Relaxed structures: Sn2Ge3Si3

In Sn2Ge3Si3, every Ge atom was replaced by C or Pb. Each began in the structure of Sn2Ge3Si3, and the atoms and the lattice relaxed within its symmetry.

Sn2C3Si3 (P3m1), unstable to distortion according to a learned potential, relaxed in PBEsol (GPAW):
{"group": "P3m1", "cell": {"a": 3.206, "c": 13.773}, "sites": [["C", "1a", 0, 0, 0.63], ["C", "1b", "1/3", "2/3", 0.1159], ["C", "1c", "2/3", "1/3", 0.8587], ["Si", "1a", 0, 0, 0.0727], ["Si", "1a", 0, 0, 0.9], ["Si", "1b", "1/3", "2/3", 0.2545], ["Sn", "1a", 0, 0, 0.4711], ["Sn", "1c", "2/3", "1/3", 0.6971]]}

Sn2Pb3Si3 (P3m1), relaxed in PBEsol (GPAW):
{"group": "P3m1", "cell": {"a": 4.399, "c": 14.597}, "sites": [["Pb", "1a", 0, 0, 0.5844], ["Pb", "1b", "1/3", "2/3", 0.147], ["Pb", "1c", "2/3", "1/3", 0.8673], ["Si", "1a", 0, 0, 0.0866], ["Si", "1a", 0, 0, 0.9272], ["Si", "1b", "1/3", "2/3", 0.3324], ["Sn", "1a", 0, 0, 0.3865], ["Sn", "1c", "2/3", "1/3", 0.6685]]}
